Trigonal BeHg6Se5Te2 from first principles

BeHg6Se5Te2 was built from MgZn6Se5Te2 (R3m; itself made from ZnSe by substitution) by replacing Zn by Hg, then replacing Mg by Be.

We optimised the atoms and lattice with plane-wave r2SCAN, keeping the symmetry. For comparison we relaxed it with the hybrid HSE06 and PBEsol.

Computing times, on virtual CPUs of a shared AMD EPYC server
Method | k-points | One run
r2SCAN | 7×7×7 | 3.7 min on 2 CPUs
PBEsol | 7×7×7 | 2.1 min on 2 CPUs
r2SCAN+rVV10+SOC | 7×7×7 | 2.5 min on 8 CPUs
HSE06 | 4×4×4 | 86 s on 8 CPUs
One run is the wall time to compute the 14-atom cell from scratch, at fixed geometry with those k-points, plus any analysis of its bands, orbitals and charges, which differs between methods. Semilocal runs correct the energies, forces and stresses of HSE06 for a coarse k-mesh, and a single run's time leaves them out.

The crystal is trigonal (R3m). Its primitive cell in fractional coordinates:
a, b, c = 4.351, 4.351, 25.167 Å; α, β, γ = 94.96°, 90°, 60°
Be 0.2899 0.4201 0.1302
Hg 0.9983 0.0034 0.005
Hg 0.5768 0.8465 0.2697
Hg 0.8562 0.2876 0.4314
Hg 0.1415 0.717 0.5755
Hg 0.4271 0.1459 0.7188
Hg 0.7127 0.5746 0.862
Se 0.3192 0.3617 0.0425
Se 0.1769 0.6462 0.4693
Se 0.4624 0.0751 0.6127
Se 0.748 0.504 0.7561
Se 0.0335 0.9329 0.8994
Te 0.6139 0.7722 0.1584
Te 0.8937 0.2127 0.319

Property | r2SCAN | HSE06 | PBEsol
Formation energy (eV/atom) | −0.267 | −0.325 | −0.210
Volume per atom (Å³) | 29.32 | 29.21 | 28.58
Bulk modulus (GPa) | n/a | n/a | 50
Shear modulus (GPa) | n/a | n/a | 15
Debye temperature from elasticity (K) | n/a | n/a | 154
Highest TO phonon at Γ (cm⁻¹) | 511 | n/a | 507

It has no band gap in r2SCAN. It has none in HSE06 either. The hybrid r2SCANh in a DFT program has no result, as its electronic state failed the program's own checks.

At 0 K, r2SCAN finds no imaginary vibration at the zone centre.